Hf4N4SO (Cm)

This crystal was derived from Ti2N2O (Cmc21; itself made from Si2N2O by substitution) by replacing 50% of the O by S in an ordered pattern, then replacing Ti by Hf.

How was it computed?
We optimised the atoms and lattice with plane-wave PBE in VASP, keeping the symmetry. We then ran the hybrid HSE06 (VASP) on the result. For comparison we relaxed it with the machine-learned potential SevenNet-0+D3(BJ).

Computing times, on virtual CPUs of a shared server
Method | k-points | One run
PBE (VASP) | 5×5×5 | 6 min on 1 CPU
SCAN (VASP) | 5×5×5 | 8.1 min on 2 CPUs
HSE06 (VASP) | 3×3×3 | 7.3 min on 8 CPUs
SevenNet-0+D3(BJ) | n/a | under 1 s on 1 CPU
One run is the wall time to compute the 10-atom cell from scratch, at fixed geometry with those k-points, plus any analysis of its bands, orbitals and charges, which differs between methods.

The formation energy's elemental references include the S8 molecule. In PBE, the valence edge lies off the points of symmetry and was only roughly located, which at times puts the hole mass 10% or more off.

What does the calculation predict?
Property | Method and value
Band gap (eV) | PBE gives 3.03, HSE06 gives 4.10
Formation energy (eV/atom) | PBE gives −1.776, SevenNet-0+D3(BJ) gives −1.755
Volume per atom (Å³) | PBE gives 20.67, SevenNet-0+D3(BJ) gives 19.86
Bulk modulus (GPa) | SevenNet-0+D3(BJ) gives 23
Harmonic-mean electron mass (m_e) | PBE gives 1.148
Harmonic-mean hole mass (m_e) | PBE gives 2.82

In PBE the gap is indirect; the valence edge is mainly S p and N p; the conduction edge is mainly Hf d. Local-orbital PBE in the program CP2K has no result, as its relaxation didn't settle in 14 steps.

What is known of its stability?
At 0 K, SevenNet-0+D3(BJ) finds no imaginary vibration in a supercell of 80 atoms.

Where are the atoms?
The crystal is monoclinic, Cm (No. 8), with a = 6.240 Å, b = 11.535 Å, c = 5.745 Å, β = 91.2°. Its sites are N 4b (0.414, 0.2649, 0.387), 4b (0.133, 0.2057, 0.883); S 2a (0.681, 0, 0.791); O 2a (0.192, 0, 0.288); Hf 4b (0.343, 0.3126, 0.719), 4b (0.174, 0.1671, 0.229).